Relaxed structures: Ga3PAs2

A uniaxial stress strained Ga3PAs2 along [1-100]. Positive strain is tensile. The atoms and the rest of the lattice relaxed, so that the only stress is the imposed one.

Ga3PAs2 (P3m1), relaxed in PBEsol (VASP):
{"group": "P3m1", "cell": {"a": 3.936, "c": 19.471}, "sites": [["As", "1b", "1/3", "2/3", 0.7915], ["As", "1c", "2/3", "1/3", 0.2914], ["As", "1c", "2/3", "1/3", 0.6217], ["As", "1c", "2/3", "1/3", 0.9611], ["Ga", "1b", "1/3", "2/3", 0.0051], ["Ga", "1b", "1/3", "2/3", 0.3354], ["Ga", "1b", "1/3", "2/3", 0.6655], ["Ga", "1c", "2/3", "1/3", 0.1652], ["Ga", "1c", "2/3", "1/3", 0.4954], ["Ga", "1c", "2/3", "1/3", 0.8352], ["P", "1b", "1/3", "2/3", 0.1267], ["P", "1b", "1/3", "2/3", 0.4569]]}

Ga3PAs2 (P3m1), -1% uniaxial strain along [1-100], relaxed in PBEsol (VASP):
{"group": "Cm", "cell": {"a": 6.749, "b": 3.948, "c": 19.496, "beta": 90.0}, "sites": [["As", "2a", 0.1684, 0.5, 0.039], ["As", "2a", 0.1686, 0.5, 0.3784], ["As", "2a", 0.1686, 0.5, 0.7087], ["As", "2a", 0.3314, 0, 0.2087], ["Ga", "2a", 0.1662, 0.5, 0.8347], ["Ga", "2a", 0.1662, 0.5, 0.1647], ["Ga", "2a", 0.1663, 0.5, 0.5045], ["Ga", "2a", 0.3335, 0, 0.9947], ["Ga", "2a", 0.3337, 0, 0.3344], ["Ga", "2a", 0.3337, 0, 0.6645], ["P", "2a", 0.3317, 0, 0.8734], ["P", "2a", 0.3318, 0, 0.5432]]}

Ga3PAs2 (P3m1), -2% uniaxial strain along [1-100], relaxed in PBEsol (VASP):
{"group": "Cm", "cell": {"a": 6.681, "b": 3.962, "c": 19.52, "beta": 90.01}, "sites": [["As", "2a", 0.17, 0.5, 0.0391], ["As", "2a", 0.1704, 0.5, 0.3785], ["As", "2a", 0.1704, 0.5, 0.7089], ["As", "2a", 0.3295, 0, 0.2088], ["Ga", "2a", 0.166, 0.5, 0.8346], ["Ga", "2a", 0.166, 0.5, 0.1646], ["Ga", "2a", 0.1662, 0.5, 0.5044], ["Ga", "2a", 0.3335, 0, 0.9946], ["Ga", "2a", 0.3338, 0, 0.3343], ["Ga", "2a", 0.3339, 0, 0.6643], ["P", "2a", 0.33, 0, 0.8735], ["P", "2a", 0.3302, 0, 0.5433]]}

Ga3PAs2 (P3m1), -3% uniaxial strain along [1-100], relaxed in PBEsol (VASP):
{"group": "Cm", "cell": {"a": 6.612, "b": 3.977, "c": 19.543, "beta": 90.01}, "sites": [["As", "2a", 0.1722, 0.5, 0.0392], ["As", "2a", 0.1726, 0.5, 0.3787], ["As", "2a", 0.1726, 0.5, 0.709], ["As", "2a", 0.3272, 0, 0.2089], ["Ga", "2a", 0.1655, 0.5, 0.8345], ["Ga", "2a", 0.1655, 0.5, 0.1645], ["Ga", "2a", 0.1658, 0.5, 0.5043], ["Ga", "2a", 0.3338, 0, 0.9945], ["Ga", "2a", 0.3342, 0, 0.3342], ["Ga", "2a", 0.3343, 0, 0.6642], ["P", "2a", 0.328, 0, 0.8736], ["P", "2a", 0.3283, 0, 0.5434]]}

Ga3PAs2 (P3m1), -3% uniaxial strain along [1-100], other dimensions held, relaxed in PBEsol (VASP):
{"group": "Cm", "cell": {"a": 6.612, "b": 3.936, "c": 19.471, "beta": 90.0}, "sites": [["As", "2a", 0.171, 0.5, 0.9607], ["As", "2a", 0.1711, 0.5, 0.2909], ["As", "2a", 0.1713, 0.5, 0.6212], ["As", "2a", 0.3286, 0, 0.791], ["Ga", "2a", 0.1657, 0.5, 0.8356], ["Ga", "2a", 0.1659, 0.5, 0.1655], ["Ga", "2a", 0.1659, 0.5, 0.4957], ["Ga", "2a", 0.3339, 0, 0.0056], ["Ga", "2a", 0.3339, 0, 0.3358], ["Ga", "2a", 0.3341, 0, 0.6659], ["P", "2a", 0.3293, 0, 0.1264], ["P", "2a", 0.3294, 0, 0.4566]]}
